Relaxed structures: MnV2O6

Hydrostatic pressure was applied to MnV2O6. The atoms and the lattice relaxed at each pressure.

MnV2O6 (C2/m), spin-polarized, relaxed in PBE (VASP):
{"group": "C2/m", "cell": {"a": 10.063, "b": 3.494, "c": 7.04, "beta": 96.92}, "sites": [["Mn", "2c", 0, 0, 0.5], ["O", "4i", 0.1071, 0.5, 0.6309], ["O", "4i", 0.1205, 0, 0.2908], ["O", "4i", 0.2141, 0, 0.8951], ["V", "4i", 0.239, 0.5, 0.8101]]}

MnV2O6 (C2/m), at 4 GPa, spin-polarized, relaxed in PBE (VASP):
{"group": "C2/m", "cell": {"a": 9.311, "b": 3.504, "c": 6.601, "beta": 113.51}, "sites": [["Mn", "2c", 0, 0, 0.5], ["O", "4i", 0.029, 0, 0.217], ["O", "4i", 0.1525, 0.5, 0.6078], ["O", "4i", 0.191, 0.5, 0.0634], ["V", "4i", 0.187, 0, 0.1482]]}

MnV2O6 (C2/m), at 8 GPa, spin-polarized, relaxed in PBE (VASP):
{"group": "C2/m", "cell": {"a": 9.218, "b": 3.493, "c": 6.488, "beta": 114.29}, "sites": [["Mn", "2c", 0, 0, 0.5], ["O", "4i", 0.0234, 0, 0.213], ["O", "4i", 0.1529, 0.5, 0.6024], ["O", "4i", 0.1904, 0.5, 0.0631], ["V", "4i", 0.1842, 0, 0.1452]]}

MnV2O6 (C2/m), at 12 GPa, spin-polarized, relaxed in PBE (VASP):
{"group": "C2/m", "cell": {"a": 9.14, "b": 3.479, "c": 6.399, "beta": 114.62}, "sites": [["Mn", "2c", 0, 0, 0.5], ["O", "4i", 0.02, 0, 0.2112], ["O", "4i", 0.1527, 0.5, 0.597], ["O", "4i", 0.1901, 0.5, 0.063], ["V", "4i", 0.1832, 0, 0.1446]]}

MnV2O6 (C2/m), at 16 GPa, spin-polarized, relaxed in PBE (VASP):
{"group": "C2/m", "cell": {"a": 9.072, "b": 3.464, "c": 6.33, "beta": 114.79}, "sites": [["Mn", "2c", 0, 0, 0.5], ["O", "4i", 0.0175, 0, 0.2099], ["O", "4i", 0.1523, 0.5, 0.5923], ["O", "4i", 0.1898, 0.5, 0.063], ["V", "4i", 0.1828, 0, 0.1448]]}
